Relaxed structures: W3MoO12

A uniaxial stress strained W3MoO12 along [001]. Positive strain is tensile. The atoms and the rest of the lattice relaxed, so that the only stress is the imposed one.

W3MoO12 (P4), -1% uniaxial strain along [001], relaxed in PBE (VASP):
{"group": "P4", "cell": {"a": 5.318, "c": 7.969}, "sites": [["Mo", "1a", 0, 0, 0.2151], ["O", "1a", 0, 0, 0.4961], ["O", "1a", 0, 0, 0.9976], ["O", "1b", 0.5, 0.5, 0.0048], ["O", "1b", 0.5, 0.5, 0.5044], ["O", "4d", 0.2179, 0.2819, 0.7509], ["O", "4d", 0.2202, 0.7216, 0.2493], ["W", "1a", 0, 0, 0.7161], ["W", "1b", 0.5, 0.5, 0.2823], ["W", "1b", 0.5, 0.5, 0.7829]]}

W3MoO12 (P4), -2% uniaxial strain along [001], relaxed in PBE (VASP):
{"group": "P4", "cell": {"a": 5.327, "c": 7.889}, "sites": [["Mo", "1a", 0, 0, 0.2169], ["O", "1a", 0, 0, 0.4952], ["O", "1a", 0, 0, 0.9967], ["O", "1b", 0.5, 0.5, 0.0056], ["O", "1b", 0.5, 0.5, 0.5053], ["O", "4d", 0.2182, 0.2815, 0.751], ["O", "4d", 0.2206, 0.722, 0.2494], ["W", "1a", 0, 0, 0.7178], ["W", "1b", 0.5, 0.5, 0.2804], ["W", "1b", 0.5, 0.5, 0.7809]]}

W3MoO12 (P4), -3% uniaxial strain along [001], relaxed in PBE (VASP):
{"group": "P4", "cell": {"a": 5.338, "c": 7.808}, "sites": [["Mo", "1a", 0, 0, 0.219], ["O", "1a", 0, 0, 0.4944], ["O", "1a", 0, 0, 0.996], ["O", "1b", 0.5, 0.5, 0.0062], ["O", "1b", 0.5, 0.5, 0.506], ["O", "4d", 0.2187, 0.281, 0.751], ["O", "4d", 0.2212, 0.7227, 0.2495], ["W", "1a", 0, 0, 0.7199], ["W", "1b", 0.5, 0.5, 0.2781], ["W", "1b", 0.5, 0.5, 0.7785]]}

W3MoO12 (P4), -3% uniaxial strain along [001], other dimensions held, relaxed in PBE (VASP):
{"group": "P4", "cell": {"a": 5.308, "c": 7.808}, "sites": [["Mo", "1a", 0, 0, 0.2183], ["O", "1a", 0, 0, 0.4939], ["O", "1a", 0, 0, 0.9954], ["O", "1b", 0.5, 0.5, 0.0068], ["O", "1b", 0.5, 0.5, 0.5065], ["O", "4d", 0.2109, 0.2889, 0.751], ["O", "4d", 0.2126, 0.7142, 0.2495], ["W", "1a", 0, 0, 0.7192], ["W", "1b", 0.5, 0.5, 0.2787], ["W", "1b", 0.5, 0.5, 0.7792]]}
